Relaxed structures from a DFT study of Si on O's site in Al2O3 (R-3c)

They can include metastable forms and reference structures, such as a clean host or a free molecule. Learned potentials proposed many of the starting structures, and made any amorphous part.

A periodic cell (Al76O113Si, charge +5, atomic moments summing to 0.3 μB), relaxed in r2SCAN:
190
Lattice="7.1392 9.6176 4.3319 11.8987 -1.3739 -4.3319 -4.7595 10.9915 -4.3319" pbc="T T T"
O 8.036 10.96 -7.656
O 7.893 8.165 -7.556
O 5.447 9.729 -7.597
Al 7.057 9.617 -6.848
Al 9.526 11.002 -6.666
Al 7.131 6.857 -6.27
Al 4.727 10.998 -6.279
O 8.787 4.261 -5.408
O 6.206 5.487 -5.422
O 10.96 5.544 -5.387
O 4.031 6.742 -5.421
O 8.762 6.792 -5.388
O 1.659 8.348 -5.429
O 6.46 8.378 -5.409
O 11.218 8.407 -5.434
O 3.853 9.61 -5.422
O 1.658 10.873 -5.409
O 6.442 10.871 -5.429
O 4.045 12.473 -5.402
O 10.921 13.72 -5.406
O 6.208 13.762 -5.429
O 8.773 14.95 -5.421
O 8.78 9.72 -5.345
O 10.961 10.986 -5.343
O 8.786 12.239 -5.346
Al 9.63 8.164 -4.665
Al 7.143 4.131 -4.564
Al 11.889 4.143 -4.585
Al 0.012 8.234 -4.596
Al 4.73 8.22 -4.584
Al 2.386 12.353 -4.579
Al 7.028 12.421 -4.597
Al 11.973 12.447 -4.59
Al 9.514 16.509 -4.583
Si 9.512 10.992 -4.337
Al 11.866 1.393 -4.124
Al 4.759 5.488 -4.094
Al 9.498 5.485 -4.083
Al -2.374 9.59 -4.123
Al 2.399 9.608 -4.114
Al 7.008 9.613 -4.149
Al 12.018 9.604 -4.087
Al 4.727 13.746 -4.086
Al 9.488 13.844 -4.079
Al 11.876 17.853 -4.11
O 8.055 0.002 -3.253
O 5.687 4.126 -3.253
O 3.111 5.39 -3.26
O 12.621 5.388 -3.252
O 0.73 6.976 -3.252
O 5.501 6.986 -3.267
O 3.314 8.242 -3.26
O 0.755 9.472 -3.273
O 10.217 9.705 -3.339
O 8.061 10.964 -3.323
O -1.604 11.097 -3.315
O 12.581 11.136 -3.255
O 10.23 12.232 -3.313
O 5.721 12.33 -3.254
O 7.857 13.572 -3.26
O -1.672 13.681 -3.319
O 8.06 16.463 -3.272
O 10.238 17.74 -3.259
O 10.248 1.259 -3.241
O 12.633 2.831 -3.225
O 7.871 2.871 -3.244
O 10.439 4.137 -3.248
O 7.863 5.405 -3.239
O 10.18 7.096 -3.235
O 12.809 8.239 -3.248
O -1.455 8.257 -3.23
O 5.481 9.51 -3.249
O 3.096 11.102 -3.246
O 0.882 12.375 -3.224
O 3.096 13.621 -3.245
O 12.572 13.61 -3.248
O 5.485 15.209 -3.25
O 10.251 15.228 -3.245
O 15.005 15.244 -3.238
O 12.825 16.504 -3.24
Al 14.307 2.83 -2.485
Al 0.061 10.922 -2.502
Al 4.781 2.757 -2.408
Al 9.513 2.751 -2.415
Al -2.374 6.868 -2.415
Al 2.386 6.874 -2.42
Al 11.923 6.866 -2.394
Al 4.74 10.99 -2.394
Al 14.298 10.995 -2.4
Al 2.374 15.116 -2.404
Al 7.126 15.129 -2.401
Al 11.896 15.129 -2.402
Al 9.523 19.226 -2.419
Al 7.047 6.76 -2.32
Al 0.026 8.219 -1.954
Al 9.506 10.976 -2.01
Al 4.782 -0.021 -1.918
Al 7.141 4.087 -1.911
Al 11.879 4.138 -1.945
Al 2.38 4.156 -1.921
Al 4.744 8.245 -1.928
Al 14.284 8.249 -1.924
Al 2.395 12.378 -1.937
Al 11.97 12.366 -1.854
Al 16.651 12.381 -1.917
Al 0.006 16.504 -1.925
Al 4.753 16.479 -1.912
Al 9.512 16.487 -1.928
Al 9.551 8.14 -1.761
Al 7.085 12.434 -1.85
O 4.042 1.486 -1.118
O 6.217 2.735 -1.073
O 1.44 2.765 -1.122
O -0.736 4.029 -1.079
O 4.033 4.018 -1.083
O 8.785 4.002 -1.078
O 1.644 5.623 -1.077
O 6.397 5.573 -1.056
O 11.15 5.632 -1.105
O 15.914 5.601 -1.087
O 8.559 6.834 -1.091
O 3.839 6.875 -1.094
O 13.347 6.871 -1.09
O 1.655 8.15 -1.093
O 6.422 8.119 -1.124
O 15.923 8.132 -1.097
O 11.193 8.166 -1.091
O 8.785 9.637 -1.067
O 4.039 9.739 -1.091
O 13.546 9.741 -1.1
O 1.425 11.031 -1.091
O 6.254 10.981 -1.118
O 15.736 11 -1.086
O 4.043 12.257 -1.091
O 13.576 12.258 -1.074
O 1.655 13.849 -1.089
O 11.138 13.816 -1.113
O 6.384 13.882 -1.075
O 3.823 15.117 -1.075
O 8.586 15.101 -1.104
O 1.633 16.367 -1.062
O 6.407 16.381 -1.088
O 4.021 17.968 -1.079
O 6.217 19.222 -1.089
O 10.991 11.014 -1.018
O 8.737 12.242 -1.015
Al 2.372 1.376 -0.46
Al 2.405 9.613 -0.252
Al 16.642 9.621 -0.263
Al 4.742 5.502 -0.239
Al 9.517 5.463 -0.221
Al 7.11 9.594 -0.223
Al 11.94 9.618 -0.203
Al 4.739 13.752 -0.226
Al 9.506 13.766 -0.22
Al 2.367 17.863 -0.249
Al 4.777 2.768 0.217
Al 2.375 6.896 0.22
Al 4.75 11.003 0.247
Al 14.291 10.997 0.249
Al 7.128 15.122 0.249
Al 7.126 6.851 0.292
Al 11.905 6.857 0.256
Al 2.395 15.134 0.251
Al 9.526 11.006 0.46
O 5.469 4.234 1.106
O 3.309 5.537 1.073
O 8.061 5.487 1.093
O 5.482 6.764 1.085
O 10.239 6.753 1.061
O 7.857 8.344 1.075
O 12.63 8.348 1.079
O 3.098 8.369 1.073
O 5.672 9.615 1.065
O 10.445 9.601 1.103
O 3.085 10.891 1.061
O 7.851 10.87 1.099
O 12.637 10.879 1.084
O 5.478 12.485 1.072
O 10.255 12.502 1.113
O 3.286 13.753 1.088
O 8.056 13.75 1.079
O 5.481 15.01 1.093
Al 4.743 8.248 1.916
Al 9.51 8.215 1.922
Al 7.113 12.386 1.914
Al 7.106 9.611 2.406
O 8.779 9.489 3.213
O 6.397 11.11 3.24
O 6.207 8.243 3.254

A periodic cell (Al32O47Si, charge +6), relaxed in HSE06:
80
Lattice="-4.7595 -8.2436 0 -9.5189 0 0 -4.7595 -2.7479 -8.6638" pbc="T T T"
Al -9.56 -8.268 -8.351
Al -14.257 -8.247 -8.407
Al -11.885 -4.177 -8.43
Al -7.123 -4.141 -8.211
O -8.612 -9.687 -7.656
O -15.967 -8.324 -7.674
O -11.125 -2.666 -7.651
O -11.201 -8.383 -7.572
O -10.969 -5.528 -7.576
O -8.78 -4.328 -7.569
O -13.411 -9.632 -7.535
O -13.56 -6.766 -7.534
O -8.785 -6.843 -7.521
O -6.186 -5.496 -7.511
O -13.518 -4.234 -7.527
O -6.46 -2.642 -7.514
Al -11.909 -6.889 -6.752
Al -7.101 -6.853 -6.763
Al -9.48 -2.844 -6.813
Al -4.807 -2.769 -6.832
Al -16.639 -9.626 -6.651
Al -9.504 -5.547 -6.28
Al -11.944 -9.601 -6.249
Al -14.281 -5.52 -6.21
O -10.244 -9.672 -5.456
O -12.635 -8.124 -5.392
O -15.256 -6.924 -5.377
O -10.503 -6.803 -5.384
O -7.872 -5.692 -5.4
O -10.172 -3.995 -5.44
O -8.089 -2.741 -5.401
O -15.246 -9.675 -5.332
O -7.876 -8.404 -5.329
O -12.69 -5.589 -5.321
O -5.435 -3.984 -5.341
O -12.695 -2.695 -5.304
Al -11.739 -4.221 -4.721
Al -14.236 -8.222 -4.585
Al -9.641 -8.143 -4.599
Al -7.163 -4.167 -4.566
Si -2.416 -1.42 -4.316
Al -5.004 -2.603 -4.218
Al -11.97 -6.873 -4.051
Al -7.168 -6.827 -4.066
Al -9.421 -2.798 -4.07
O -6.447 -8.439 -3.285
O -10.966 -8.278 -3.251
O -8.814 -7.05 -3.262
O -11.245 -2.719 -3.338
O -3.878 -1.449 -3.301
O -8.849 -1.278 -3.25
O -13.647 -7.041 -3.219
O -6.408 -5.409 -3.234
O -11.322 -5.257 -3.215
O -8.598 -4.175 -3.247
O -6.438 -2.888 -3.241
Al -9.492 -5.525 -2.395
Al -7.15 -1.411 -2.394
Al -4.947 -5.744 -2.24
Al -2.427 -1.457 -1.998
Al -14.26 -8.38 -1.859
Al -9.566 -8.229 -1.867
Al -7.165 -4.149 -1.879
Al -11.809 -4.267 -1.682
O -12.908 -5.567 -1.153
O -12.619 -8.428 -1.11
O -5.561 -6.926 -1.052
O -10.283 -6.733 -1.139
O -8.072 -5.551 -1.077
O -5.48 -4.316 -1.111
O -10.18 -4.232 -1.065
O -3.134 -2.814 -1.071
O -7.868 -2.661 -1.07
O -5.657 -1.426 -1.121
O -7.947 -8.429 -0.987
O -10.463 -1.425 -0.979
Al -11.924 -6.93 -0.422
Al -7.193 -6.909 -0.203
Al -9.47 -2.774 -0.172
Al -4.792 -2.809 -0.244

A periodic cell (Al32O47Si, charge +5, net moment 1 μB), relaxed in HSE06:
80
Lattice="-4.7595 -8.2436 0 -9.5189 0 0 -4.7595 -2.7479 -8.6638" pbc="T T T"
Al -9.517 -5.495 -8.573
Al -14.257 -8.232 -8.404
Al -9.49 -8.2 -8.388
Al -11.869 -4.158 -8.399
Al -7.186 -4.122 -8.409
Al -4.761 -2.739 -8.226
O -6.442 -2.631 -7.665
O -13.351 -9.626 -7.601
O -8.561 -9.602 -7.631
O -15.93 -8.318 -7.623
O -11.151 -8.336 -7.636
O -13.534 -6.734 -7.601
O -6.226 -5.473 -7.633
O -13.525 -4.237 -7.643
O -11.185 -2.646 -7.583
O -8.786 -6.763 -7.52
O -10.979 -5.483 -7.523
O -8.78 -4.227 -7.521
Al -11.909 -6.889 -6.738
Al -7.104 -6.828 -6.738
Al -9.519 -2.724 -6.729
Al -16.617 -9.517 -6.378
Al -11.862 -9.641 -6.307
Al -14.264 -5.44 -6.295
Al -9.527 -5.491 -6.094
O -12.6 -8.138 -5.45
O -15.198 -6.838 -5.451
O -15.042 -9.74 -5.449
O -10.232 -9.663 -5.429
O -7.862 -8.17 -5.418
O -10.459 -6.865 -5.378
O -12.638 -5.563 -5.407
O -7.863 -5.632 -5.38
O -10.266 -3.991 -5.373
O -5.52 -4.033 -5.399
O -8.039 -2.746 -5.413
Al -14.271 -8.235 -4.718
Si -4.832 -2.726 -4.678
Al -9.509 -8.205 -4.59
Al -7.168 -4.154 -4.584
Al -11.846 -4.206 -4.492
Al -11.89 -6.906 -4.105
Al -7.117 -6.872 -4.105
Al -9.513 -2.745 -4.111
O -4.021 -1.482 -3.379
O -6.197 -8.248 -3.301
O -13.538 -6.996 -3.293
O -8.78 -7.034 -3.25
O -8.548 -4.106 -3.25
O -3.92 -4.057 -3.294
O -6.212 -2.792 -3.344
O -8.779 -1.266 -3.301
O -10.96 -8.257 -3.197
O -11.185 -5.393 -3.222
O -6.4 -5.393 -3.192
O -11.18 -2.868 -3.235
Al -4.731 -5.567 -2.455
Al -7.179 -1.372 -2.463
Al -2.327 -1.335 -2.471
Al -9.498 -5.501 -2.426
Al -4.725 -2.764 -2.263
Al -14.264 -8.257 -2.139
Al -9.537 -8.147 -1.901
Al -11.806 -4.16 -1.879
Al -7.193 -4.197 -1.901
O -7.878 -8.414 -1.154
O -5.557 -1.466 -1.153
O -10.253 -6.734 -1.081
O -12.85 -5.468 -1.122
O -8.072 -5.529 -1.094
O -10.199 -4.23 -1.101
O -5.449 -4.103 -1.147
O -3.22 -2.683 -1.14
O -7.799 -2.627 -1.144
O -12.704 -8.351 -1.024
O -5.429 -6.861 -1.014
O -10.373 -1.303 -1.037
Al -7.192 -6.882 -0.264
Al -11.872 -6.818 -0.288
Al -9.473 -2.791 -0.261

A periodic cell (Al32O47Si, charge +4), relaxed in HSE06:
80
Lattice="-4.7595 -8.2436 0 -9.5189 0 0 -4.7595 -2.7479 -8.6638" pbc="T T T"
Al -9.516 -5.494 -8.645
Al -14.265 -8.24 -8.407
Al -9.483 -8.188 -8.389
Al -11.872 -4.178 -8.384
Al -7.2 -4.114 -8.395
Al -4.767 -2.745 -8.354
O -13.348 -9.621 -7.584
O -8.592 -9.624 -7.625
O -15.933 -8.341 -7.6
O -11.145 -8.342 -7.624
O -13.541 -6.74 -7.583
O -6.228 -5.479 -7.629
O -13.538 -4.204 -7.609
O -11.185 -2.653 -7.591
O -6.415 -2.632 -7.645
O -8.782 -6.75 -7.526
O -10.969 -5.499 -7.526
O -8.794 -4.23 -7.526
Al -11.892 -6.891 -6.728
Al -7.117 -6.841 -6.728
Al -9.52 -2.734 -6.724
Al -16.628 -9.558 -6.344
Al -11.87 -9.646 -6.293
Al -14.265 -5.494 -6.295
Al -9.512 -5.495 -6.105
O -15.201 -6.855 -5.451
O -15.034 -9.747 -5.447
O -10.236 -9.701 -5.407
O -7.875 -8.17 -5.416
O -12.598 -8.14 -5.446
O -10.442 -6.884 -5.373
O -12.633 -5.573 -5.408
O -7.838 -5.601 -5.377
O -10.275 -3.995 -5.377
O -5.476 -4.039 -5.417
O -8.037 -2.748 -5.412
Si -4.481 -2.747 -5.394
Al -14.272 -8.245 -4.718
Al -9.506 -8.242 -4.529
Al -11.866 -4.183 -4.48
Al -7.11 -4.095 -4.531
Al -11.878 -6.899 -4.096
Al -7.131 -6.848 -4.097
Al -9.519 -2.761 -4.1
O -6.209 -8.239 -3.299
O -13.54 -6.988 -3.296
O -8.795 -1.264 -3.298
O -10.987 -8.26 -3.194
O -8.781 -6.999 -3.24
O -11.174 -5.398 -3.223
O -6.386 -5.395 -3.2
O -8.588 -4.119 -3.241
O -3.834 -4.114 -3.2
O -6.41 -2.862 -3.181
O -11.181 -2.843 -3.232
O -4.018 -1.297 -3.222
Al -4.766 -2.751 -2.461
Al -4.724 -5.551 -2.435
Al -9.505 -5.5 -2.416
Al -7.2 -1.383 -2.43
Al -2.351 -1.318 -2.441
Al -14.276 -8.245 -2.176
Al -9.505 -8.188 -1.912
Al -11.854 -4.16 -1.89
Al -7.193 -4.136 -1.912
O -7.858 -8.378 -1.092
O -10.238 -6.756 -1.075
O -12.839 -5.496 -1.08
O -8.065 -5.497 -1.081
O -10.236 -4.238 -1.084
O -5.435 -4.125 -1.142
O -3.219 -2.654 -1.142
O -7.857 -2.616 -1.07
O -5.598 -1.467 -1.141
O -12.735 -8.341 -1.018
O -5.436 -6.87 -1.018
O -10.362 -1.283 -1.021
Al -11.855 -6.832 -0.27
Al -7.193 -6.857 -0.249
Al -9.504 -2.803 -0.248

A periodic cell (Al32O47Si, charge +3, net moment 1 μB), relaxed in HSE06:
80
Lattice="-4.7595 -8.2436 0 -9.5189 0 0 -4.7595 -2.7479 -8.6638" pbc="T T T"
Al -14.266 -8.246 -8.403
Al -9.489 -8.16 -8.412
Al -11.863 -4.184 -8.41
Al -7.196 -4.112 -8.387
Al -4.739 -2.737 -8.261
O -8.573 -9.554 -7.703
O -13.53 -4.262 -7.656
O -13.345 -9.617 -7.576
O -15.923 -8.348 -7.591
O -11.143 -8.337 -7.623
O -13.543 -6.755 -7.582
O -6.236 -5.494 -7.638
O -11.184 -2.658 -7.612
O -6.413 -2.626 -7.637
O -8.781 -6.735 -7.536
O -10.969 -5.502 -7.536
O -8.8 -4.222 -7.531
Al -11.895 -6.891 -6.724
Al -7.121 -6.858 -6.729
Al -9.53 -2.723 -6.723
Al -16.687 -9.6 -6.348
Al -11.844 -9.648 -6.269
Al -14.273 -5.494 -6.296
Al -9.519 -5.485 -6.116
O -5.481 -4.052 -5.455
O -15.051 -9.75 -5.446
O -10.24 -9.688 -5.369
O -7.881 -8.163 -5.416
O -12.601 -8.142 -5.439
O -15.204 -6.861 -5.446
O -10.444 -6.878 -5.378
O -12.64 -5.579 -5.407
O -7.841 -5.599 -5.384
O -10.293 -3.992 -5.377
O -8.042 -2.749 -5.412
Si -4.415 -2.748 -5.408
Al -14.279 -8.255 -4.709
Al -7.084 -4.092 -4.554
Al -9.513 -8.245 -4.528
Al -11.926 -4.142 -4.475
Al -11.881 -6.882 -4.094
Al -7.135 -6.849 -4.099
Al -9.53 -2.773 -4.101
O -6.209 -8.238 -3.288
O -13.54 -7.003 -3.287
O -8.8 -1.273 -3.293
O -10.995 -8.245 -3.187
O -8.782 -6.983 -3.242
O -11.164 -5.39 -3.232
O -6.385 -5.4 -3.201
O -8.585 -4.122 -3.248
O -6.412 -2.868 -3.186
O -11.182 -2.837 -3.211
O -4.011 -1.232 -3.168
O -3.812 -4.187 -3.12
Al -4.738 -2.759 -2.565
Al -4.73 -5.58 -2.41
Al -9.506 -5.494 -2.421
Al -7.196 -1.384 -2.436
Al -2.343 -1.312 -2.414
Al -14.275 -8.255 -2.148
Al -9.499 -8.187 -1.908
Al -11.857 -4.169 -1.889
Al -7.186 -4.142 -1.924
O -7.855 -8.364 -1.069
O -10.235 -6.753 -1.075
O -12.825 -5.497 -1.079
O -8.062 -5.496 -1.08
O -10.234 -4.242 -1.085
O -5.444 -4.135 -1.133
O -7.856 -2.63 -1.09
O -3.216 -2.645 -1.142
O -5.612 -1.461 -1.143
O -12.732 -8.35 -1.019
O -5.444 -6.862 -1.027
O -10.372 -1.288 -1.018
Al -11.856 -6.824 -0.27
Al -9.499 -2.805 -0.252
Al -7.187 -6.85 -0.236
Al -4.757 -2.736 -0.013

A periodic cell (Al32O47Si, charge +2), relaxed in HSE06:
80
Lattice="-4.7595 -8.2436 0 -9.5189 0 0 -4.7595 -2.7479 -8.6638" pbc="T T T"
Al -11.852 -4.19 -8.578
Al -9.581 -8.15 -8.475
Al -14.281 -8.247 -8.398
Al -7.145 -4.089 -8.442
O -8.63 -9.479 -7.71
O -13.392 -9.616 -7.561
O -15.952 -8.298 -7.597
O -11.2 -8.337 -7.581
O -13.563 -6.698 -7.582
O -8.782 -6.708 -7.593
O -10.993 -5.474 -7.561
O -6.152 -5.411 -7.572
O -8.781 -4.214 -7.586
O -6.462 -2.592 -7.604
O -11.203 -2.782 -7.467
O -13.383 -4.053 -7.39
Al -4.889 -2.463 -6.817
Al -11.908 -6.867 -6.718
Al -7.13 -6.743 -6.75
Al -9.459 -2.769 -6.674
Al -11.956 -9.583 -6.252
Al -16.686 -9.308 -6.289
Al -14.277 -5.505 -6.186
Al -9.497 -5.519 -6.245
Si -12.333 -3.3 -6.202
O -15.07 -9.746 -5.427
O -10.261 -9.696 -5.418
O -12.662 -8.179 -5.392
O -7.918 -8.01 -5.405
O -15.218 -6.876 -5.414
O -10.45 -6.88 -5.409
O -7.825 -5.569 -5.427
O -5.412 -3.943 -5.396
O -8.043 -2.721 -5.392
O -12.66 -5.773 -5.339
O -10.077 -4.082 -5.315
Al -14.313 -8.265 -4.56
Al -9.532 -8.227 -4.557
Al -7.139 -4.106 -4.566
Al -11.756 -4.369 -4.388
Al -11.932 -6.974 -4.075
Al -7.147 -6.848 -4.072
Al -9.511 -2.774 -4.049
Al -4.819 -2.778 -4.02
O -6.237 -8.256 -3.258
O -6.406 -5.366 -3.256
O -4.005 -1.305 -3.318
O -10.965 -8.28 -3.241
O -13.569 -7.018 -3.221
O -8.797 -6.994 -3.221
O -11.166 -5.505 -3.164
O -8.585 -4.133 -3.202
O -3.823 -4.125 -3.248
O -11.15 -2.912 -3.208
O -6.44 -2.859 -3.234
O -8.819 -1.274 -3.241
Al -7.17 -1.373 -2.457
Al -9.507 -5.519 -2.376
Al -4.766 -5.505 -2.428
Al -2.382 -1.386 -2.429
Al -14.303 -8.234 -1.92
Al -9.523 -8.24 -1.91
Al -11.921 -4.098 -1.879
Al -7.154 -4.131 -1.917
O -12.623 -8.361 -1.076
O -7.872 -8.36 -1.1
O -5.523 -6.735 -1.106
O -8.088 -5.493 -1.062
O -12.859 -5.449 -1.124
O -10.276 -4.273 -1.069
O -5.508 -4.192 -1.083
O -7.908 -2.632 -1.071
O -3.096 -2.614 -1.074
O -5.674 -1.391 -1.107
O -10.274 -6.797 -1.018
O -10.418 -1.365 -1.046
Al -7.162 -6.859 -0.26
Al -11.976 -6.805 -0.328
Al -9.571 -2.816 -0.29
Al -4.735 -2.723 -0.228

A periodic cell (Al32O47Si, charge +1, net moment 1 μB), relaxed in HSE06:
80
Lattice="-4.7595 -8.2436 0 -9.5189 0 0 -4.7595 -2.7479 -8.6638" pbc="T T T"
Al -11.937 -4.212 -8.475
Al -7.194 -4.127 -8.481
Al -14.303 -8.245 -8.412
Al -9.583 -8.234 -8.449
O -8.758 -9.665 -7.768
O -13.394 -9.626 -7.586
O -11.212 -8.368 -7.586
O -13.573 -6.774 -7.561
O -8.843 -6.737 -7.606
O -11.005 -5.519 -7.572
O -6.235 -5.462 -7.606
O -13.599 -4.28 -7.628
O -8.819 -4.241 -7.604
O -6.52 -2.643 -7.636
O -15.96 -8.288 -7.545
O -11.237 -2.81 -7.495
Al -4.923 -2.743 -6.892
Al -7.231 -6.701 -6.796
Al -11.909 -6.888 -6.726
Al -9.461 -2.777 -6.712
Al -11.923 -9.612 -6.26
Al -14.264 -5.516 -6.258
Al -9.548 -5.494 -6.254
Si -12.286 -2.655 -6.027
Al -16.174 -8.908 -5.853
O -10.241 -9.768 -5.446
O -14.683 -9.66 -5.363
O -12.555 -8.14 -5.377
O -7.963 -7.872 -5.393
O -15.213 -6.962 -5.427
O -10.436 -6.867 -5.397
O -12.637 -5.689 -5.379
O -7.867 -5.531 -5.442
O -10.174 -4.017 -5.367
O -5.486 -4.031 -5.427
O -8.005 -2.768 -5.416
Al -9.534 -8.275 -4.581
Al -7.138 -4.117 -4.577
Al -14.123 -8.196 -4.452
Al -11.84 -4.282 -4.458
Al -11.85 -6.909 -4.072
Al -4.824 -2.807 -4.094
Al -7.184 -6.813 -4.049
Al -9.474 -2.746 -4.047
O -4.001 -1.321 -3.364
O -6.231 -8.269 -3.323
O -6.404 -5.375 -3.265
O -3.837 -4.137 -3.253
O -10.949 -8.274 -3.237
O -13.512 -6.988 -3.207
O -8.817 -6.981 -3.195
O -11.165 -5.433 -3.199
O -8.593 -4.136 -3.227
O -11.14 -2.891 -3.223
O -6.426 -2.873 -3.245
O -8.765 -1.26 -3.182
Al -2.39 -1.389 -2.453
Al -9.523 -5.497 -2.368
Al -4.766 -5.506 -2.398
Al -7.126 -1.387 -2.395
Al -14.275 -8.259 -1.866
Al -9.556 -8.223 -1.898
Al -11.92 -4.125 -1.878
Al -7.159 -4.142 -1.928
O -5.563 -6.762 -1.155
O -12.615 -8.386 -1.065
O -7.901 -8.376 -1.127
O -12.848 -5.487 -1.076
O -8.095 -5.503 -1.077
O -10.269 -4.25 -1.067
O -5.517 -4.241 -1.091
O -7.883 -2.67 -1.087
O -3.137 -2.638 -1.1
O -10.474 -1.378 -1.096
O -5.69 -1.398 -1.099
O -10.305 -6.781 -1
Al -7.186 -6.881 -0.27
Al -9.548 -2.763 -0.257
Al -11.99 -6.873 -0.153
Al -4.785 -2.757 -0.25

A periodic cell (Al32O47Si), relaxed in HSE06:
80
Lattice="-4.7595 -8.2436 0 -9.5189 0 0 -4.7595 -2.7479 -8.6638" pbc="T T T"
Al -9.596 -8.193 -8.475
Al -11.944 -4.197 -8.458
Al -7.176 -4.12 -8.472
Al -14.304 -8.252 -8.404
O -8.784 -9.594 -7.835
O -13.4 -9.638 -7.585
O -11.226 -8.351 -7.605
O -13.575 -6.78 -7.561
O -8.825 -6.727 -7.605
O -10.998 -5.515 -7.569
O -6.242 -5.472 -7.611
O -13.607 -4.296 -7.645
O -8.809 -4.234 -7.607
O -6.5 -2.63 -7.635
O -15.957 -8.305 -7.531
O -11.256 -2.803 -7.486
Al -4.875 -2.644 -6.886
Al -7.202 -6.724 -6.775
Al -11.915 -6.884 -6.724
Al -9.5 -2.791 -6.7
Al -11.948 -9.612 -6.264
Al -14.259 -5.483 -6.253
Al -9.524 -5.512 -6.255
Al -16.251 -9.025 -5.885
Si -12.383 -2.736 -5.92
O -14.702 -9.653 -5.374
O -10.316 -9.721 -5.437
O -12.573 -8.139 -5.383
O -7.948 -7.89 -5.39
O -15.205 -6.925 -5.42
O -10.429 -6.878 -5.401
O -12.627 -5.709 -5.377
O -7.857 -5.549 -5.435
O -5.537 -4.061 -5.41
O -8.013 -2.763 -5.412
O -10.088 -4.062 -5.342
Al -9.536 -8.287 -4.584
Al -7.151 -4.119 -4.573
Al -14.151 -8.188 -4.476
Al -11.773 -4.286 -4.464
Al -4.814 -2.829 -4.159
Al -11.856 -6.916 -4.08
Al -7.171 -6.82 -4.057
Al -9.468 -2.744 -4.05
O -4.001 -1.331 -3.376
O -6.228 -8.271 -3.316
O -6.411 -5.379 -3.251
O -10.951 -8.268 -3.228
O -13.516 -6.991 -3.216
O -8.809 -6.984 -3.194
O -11.15 -5.447 -3.2
O -8.582 -4.135 -3.213
O -3.83 -4.139 -3.245
O -11.091 -2.9 -3.163
O -6.414 -2.871 -3.248
O -8.761 -1.256 -3.19
Al -2.389 -1.398 -2.456
Al -9.517 -5.5 -2.362
Al -4.755 -5.5 -2.414
Al -7.122 -1.391 -2.395
Al -14.277 -8.252 -1.878
Al -9.556 -8.22 -1.9
Al -11.916 -4.115 -1.889
Al -7.151 -4.137 -1.932
O -5.575 -6.75 -1.183
O -12.62 -8.383 -1.07
O -7.9 -8.373 -1.128
O -12.839 -5.471 -1.099
O -8.094 -5.503 -1.075
O -10.267 -4.26 -1.053
O -5.513 -4.222 -1.09
O -7.878 -2.67 -1.088
O -3.135 -2.629 -1.099
O -10.469 -1.369 -1.09
O -5.687 -1.389 -1.097
O -10.305 -6.783 -0.996
Al -7.178 -6.878 -0.27
Al -9.546 -2.765 -0.25
Al -4.777 -2.736 -0.244
Al -12.006 -6.869 -0.149

A periodic cell (Al32O47Si, charge -1, net moment 1 μB), relaxed in HSE06:
80
Lattice="-4.7595 -8.2436 0 -9.5189 0 0 -4.7595 -2.7479 -8.6638" pbc="T T T"
Al -7.15 -4.107 -8.456
Al -14.262 -8.222 -8.443
Al -9.539 -8.197 -8.448
Al -11.911 -4.097 -8.39
O -8.635 -9.543 -7.724
O -11.079 -2.594 -7.701
O -13.359 -9.606 -7.602
O -11.192 -8.334 -7.613
O -15.907 -8.244 -7.623
O -13.55 -6.748 -7.58
O -8.792 -6.721 -7.599
O -10.985 -5.474 -7.552
O -6.221 -5.461 -7.606
O -13.585 -4.235 -7.607
O -8.784 -4.227 -7.602
O -6.455 -2.615 -7.615
Al -4.841 -2.609 -6.802
Al -11.905 -6.88 -6.736
Al -7.137 -6.758 -6.745
Al -9.51 -2.762 -6.745
Al -11.961 -9.606 -6.266
Al -16.45 -9.325 -6.321
Al -9.498 -5.528 -6.273
Al -14.26 -5.436 -6.23
O -14.842 -9.662 -5.462
O -7.863 -7.998 -5.452
O -10.375 -9.66 -5.448
O -12.63 -8.15 -5.409
O -15.187 -6.852 -5.418
O -10.428 -6.891 -5.415
O -12.622 -5.746 -5.382
O -7.87 -5.595 -5.424
O -10.082 -4.083 -5.371
O -5.618 -4.085 -5.385
Si -12.619 -2.747 -5.413
O -8.053 -2.749 -5.416
Al -9.5 -8.306 -4.603
Al -14.258 -8.215 -4.56
Al -7.202 -4.137 -4.567
Al -11.688 -4.42 -4.515
Al -11.897 -6.985 -4.087
Al -7.146 -6.862 -4.097
Al -9.51 -2.736 -4.087
Al -4.843 -2.89 -4.029
O -6.225 -8.266 -3.281
O -8.789 -6.99 -3.252
O -10.981 -8.28 -3.228
O -13.551 -7.019 -3.234
O -11.149 -5.496 -3.209
O -6.434 -5.405 -3.219
O -8.599 -4.135 -3.231
O -6.455 -2.881 -3.216
O -8.785 -1.269 -3.231
O -4.067 -1.261 -3.224
O -3.877 -4.198 -3.108
O -11.076 -2.901 -3.129
Al -9.502 -5.52 -2.39
Al -4.78 -5.544 -2.384
Al -7.149 -1.39 -2.377
Al -2.391 -1.401 -2.442
Al -14.292 -8.266 -1.926
Al -9.528 -8.25 -1.931
Al -11.926 -4.117 -1.9
Al -7.151 -4.126 -1.915
O -12.64 -8.373 -1.09
O -7.875 -8.351 -1.099
O -10.246 -6.752 -1.094
O -5.52 -6.767 -1.121
O -12.817 -5.497 -1.084
O -8.069 -5.497 -1.084
O -10.245 -4.244 -1.075
O -7.875 -2.644 -1.07
O -3.122 -2.623 -1.079
O -10.455 -1.36 -1.078
O -5.695 -1.389 -1.089
O -5.519 -4.228 -1.048
Al -11.926 -6.877 -0.271
Al -7.15 -6.868 -0.254
Al -9.528 -2.743 -0.238
Al -4.773 -2.727 -0.243
